Computed properties of MoIrCo2 (Amm2)

This crystal was modelled from WIrCo2 (Amm2) by replacing W by Mo.

Method
We optimised the atoms and lattice with plane-wave r2SCAN in VASP, keeping the symmetry. For comparison we relaxed it with PBEsol (VASP) and the machine-learned potential MACE-MPA-0.

Computing times, on virtual CPUs of a shared Intel Xeon server
Method | k-points | One run
r2SCAN (VASP) | 9×8×8 | not given
PBEsol (VASP) | 9×8×8 | not given
TASK (VASP) | 9×8×8 | not given
MACE-MPA-0 | n/a | under 1 s on 1 CPU
PBEsol+DMFT (w2dynamics) | 10×8×8 | 19 min on 16 CPUs
One run is the wall time to compute the 8-atom cell from scratch, at fixed geometry with those k-points, plus any analysis of its bands, orbitals and charges, which differs between methods. DMFT's k-points and times are for primitive cells, which can have fewer atoms, and one run covers its bands and all the iterations of its loop.

r2SCAN tends to overstate a metal's moments. The density of states is a broadened average over interpolated bands, and can be 20% or more from the value at the Fermi level itself. Bulk MoIrCo2 (MoIrCo2) was computed with parallel spins. At its relaxed geometry under PBEsol, one antiparallel start ends within 15 meV per magnetic atom, so the true order is left open. That test may not hold for r2SCAN, which finds much larger moments.

Structure
The crystal is orthorhombic (Amm2). Its primitive cell in fractional coordinates:
a, b, c = 4.218, 5.261, 5.261 Å; α, β, γ = 60.47°, 90°, 90°
Co 0 0.4929 0.4929
Co 0.5 0.1623 0.1623
Co 0 0.9954 0.4828
Co 0 0.4828 0.9954
Mo 0 0.9986 0.9986
Mo 0.5 0.6601 0.6601
Ir 0.5 0.1624 0.6531
Ir 0.5 0.6531 0.1624

Properties
Property | r2SCAN | PBEsol | MACE-MPA-0
Formation energy (eV/atom) | −0.074 | −0.172 | −0.121
Spin moment per atom (μB) | 0.48 | 0.17 | n/a
Volume per atom (Å³) | 12.70 | 12.31 | 12.76
Bulk modulus (GPa) | n/a | n/a | 264
Density of states within 0.4 eV of E_F (states/eV per atom) | 0.65 | 0.87 | n/a

It has no band gap in r2SCAN, and the states at the Fermi level are mainly Co d and Mo d. Dynamical mean-field theory (PBEsol+DMFT in w2dynamics; U = 7.3 eV and J = 0.88 eV on Co d; U = 3.2 eV and J = 0.53 eV on Mo d) describes the paramagnet at 600 K. Such results depend on U and J. The paramagnet is a Fermi liquid. It has a mass enhancement of 1.5 and no large unscreened d moment.

Stability
At 0 K, MACE-MPA-0 finds no imaginary vibration in a supercell of 64 atoms.